Relaxed structures: SrFe4Sb12

The amount of Ru in SrFe4Sb12 was varied, by putting it in place of one Fe atom in cells of 34 and 17 atoms. In each cell the atoms and the lattice relaxed.

Ru substituting for Fe in SrFe4Sb12 (Im-3), 12.5% Ru, spin-polarized, relaxed in PBE (VASP):
{"group": "R-3", "cell": {"a": 13.081, "c": 15.99}, "sites": [["Fe", "3a", 0, 0, 0], ["Fe", "9d", 0, 0.5, 0.5], ["Fe", "9e", 0, 0.5, 0], ["Ru", "3b", 0, 0, 0.5], ["Sb", "18f", 0.0032, 0.8339, 0.0841], ["Sb", "18f", 0.0044, 0.8297, 0.5849], ["Sb", "18f", 0.0546, 0.4462, 0.3589], ["Sb", "18f", 0.0557, 0.4463, 0.8591], ["Sr", "6c", 0, 0, 0.2525]]}

Ru substituting for Fe in SrFe4Sb12 (Im-3), 25% Ru, spin-polarized, relaxed in PBE (VASP):
{"group": "R-3", "cell": {"a": 13.131, "c": 8.009}, "sites": [["Fe", "9d", 0, 0.5, 0.5], ["Ru", "3b", 0, 0, 0.5], ["Sb", "18f", 0.0041, 0.174, 0.3297], ["Sb", "18f", 0.0551, 0.6087, 0.7822], ["Sr", "3a", 0, 0, 0]]}
